Relaxed structures: Al2SiSe

Films of Al2SiSe with (110) faces were cut to different thicknesses. Each has the bulk's composition, and bare surfaces. The in-plane lattice was held at the bulk's, and all atoms relaxed.

The (110) surface of Al2SiSe (I-42d), 4.0 Å film, relaxed in r2SCAN:
8
Lattice="7.0349 -0.0007 0 -2.4114 6.6087 0 0 0 15.1668" pbc="T T F"
Si -0.976 3.256 6.136
Se 1.28 6.429 6.715
Al 5.667 1.185 7.223
Al 0.914 3.999 7.466
Al 4.432 3.998 7.701
Al 2.149 1.185 7.944
Se -2.237 6.429 8.452
Si 2.542 3.256 9.031

The (110) surface of Al2SiSe (I-42d), 4.0 Å film, relaxed in PBEsol:
8
Lattice="7.0205 0 0 -2.4058 6.5955 0 0 0 15.1668" pbc="T T F"
Si -0.965 3.251 6.111
Se 1.282 6.404 6.703
Al 5.652 1.194 7.245
Al 0.904 3.991 7.485
Al 4.414 3.991 7.682
Al 2.142 1.194 7.922
Se -2.228 6.404 8.464
Si 2.545 3.251 9.056

The (110) surface of Al2SiSe (I-42d), 6.0 Å film, relaxed in r2SCAN:
12
Lattice="7.0349 -0.0007 0 -2.4114 6.6087 0 0 0 17.1793" pbc="T T F"
Si 5.807 3.322 6.256
Se 1.09 6.459 6.525
Al 0.941 4.029 7.024
Al 5.495 1.116 7.112
Al 4.847 3.926 8.426
Si 2.548 3.138 8.59
Se -2.262 6.504 8.59
Al 2.597 0.71 8.754
Al 5.458 1.063 10.067
Al 1.16 4.343 10.155
Se -1.071 3.371 10.654
Si 3.492 0.014 10.924

The (110) surface of Al2SiSe (I-42d), 6.0 Å film, relaxed in PBEsol:
12
Lattice="7.0205 0 0 -2.4058 6.5955 0 0 0 17.1793" pbc="T T F"
Si -1.212 3.332 6.289
Se 1.064 6.434 6.472
Al 0.962 4.024 7.064
Al 5.418 1.13 7.16
Al 4.889 3.944 8.477
Si 2.601 3.092 8.59
Se -2.267 6.498 8.59
Al 2.585 0.651 8.702
Al 5.41 1.118 10.02
Al 1.164 4.313 10.115
Se -1.065 3.391 10.707
Si 1.069 6.592 10.89

The (110) surface of Al2SiSe (I-42d), 8.0 Å film, relaxed in r2SCAN:
16
Lattice="7.0349 -0.0007 0 -2.4114 6.6087 0 0 0 19.1917" pbc="T T F"
Si 5.781 3.421 6.186
Se 1.199 6.524 6.511
Al 5.616 1.211 7.09
Al 0.866 4.109 7.112
Al 4.705 3.981 8.283
Al 2.512 0.763 8.579
Si 2.441 3.177 8.648
Se -2.314 6.55 8.584
Si 1.235 6.481 10.543
Se -1.108 3.246 10.607
Al 1.306 4.067 10.613
Al 5.911 0.676 10.909
Al 2.072 0.804 12.08
Al 4.41 4.516 12.102
Se 2.405 3.219 12.681
Si 6.987 0.117 13.006

The (110) surface of Al2SiSe (I-42d), 8.0 Å film, relaxed in PBEsol:
16
Lattice="7.0205 0 0 -2.4058 6.5955 0 0 0 19.1917" pbc="T T F"
Si 5.757 3.448 6.22
Se 1.196 6.49 6.47
Al 5.549 1.241 7.157
Al 0.857 4.107 7.199
Al 4.726 3.98 8.353
Al 2.521 0.726 8.542
Se -2.304 6.545 8.587
Si 2.465 3.141 8.695
Si 1.262 6.439 10.497
Se -1.101 3.247 10.605
Al 1.318 4.024 10.649
Al 5.929 0.682 10.838
Al 2.06 0.81 11.993
Al 4.346 4.539 12.035
Se 2.399 3.193 12.722
Si 6.96 0.151 12.971

The (110) surface of Al2SiSe (I-42d), 10.1 Å film, relaxed in r2SCAN:
20
Lattice="7.0349 -0.0007 0 -2.4114 6.6087 0 0 0 21.2041" pbc="T T F"
Si 5.761 3.46 6.19
Se 1.153 6.558 6.552
Al 5.583 1.241 7.047
Al 0.851 4.126 7.113
Al 4.737 3.959 8.34
Se -2.326 6.55 8.507
Al 2.474 0.803 8.631
Si 2.447 3.217 8.646
Al 5.904 0.696 10.641
Se -1.132 3.253 10.602
Al 1.269 4.128 10.563
Si 1.181 6.556 10.602
Al 2.405 0.705 12.573
Si -2.283 6.511 12.558
Se 2.396 3.244 12.697
Al 4.839 4.105 12.864
Al 5.762 1.09 14.091
Al 0.648 4.242 14.157
Se 1.169 6.581 14.652
Si 5.659 3.314 15.015

The (110) surface of Al2SiSe (I-42d), 10.1 Å film, relaxed in PBEsol:
20
Lattice="7.0205 0 0 -2.4058 6.5955 0 0 0 21.2041" pbc="T T F"
Si 5.737 3.473 6.199
Se 1.141 6.534 6.547
Al 5.532 1.264 7.113
Al 0.832 4.118 7.177
Al 4.747 3.961 8.368
Se -2.31 6.533 8.498
Al 2.477 0.784 8.628
Si 2.463 3.201 8.674
Al 5.909 0.694 10.615
Se -1.126 3.244 10.602
Al 1.274 4.104 10.589
Si 1.19 6.535 10.602
Si -2.261 6.483 12.53
Al 2.42 0.702 12.577
Se 2.398 3.229 12.706
Al 4.828 4.077 12.836
Al 5.745 1.105 14.027
Al 0.61 4.263 14.092
Se 1.175 6.583 14.658
Si 5.626 3.314 15.006
